Relaxed structures: TiSi

In TiSi, every Ti atom was replaced by V or Hf. Each began in the structure of TiSi, and the atoms and the lattice relaxed within its symmetry.

VSi (Cmmm), held on the lattice of TiSi, relaxed in PBEsol (VASP):
{"group": "Cmmm", "cell": {"a": 3.631, "b": 4.104, "c": 3.787}, "sites": [["Si", "2d", 0, 0, 0.5], ["V", "2b", 0, 0.5, 0]]}
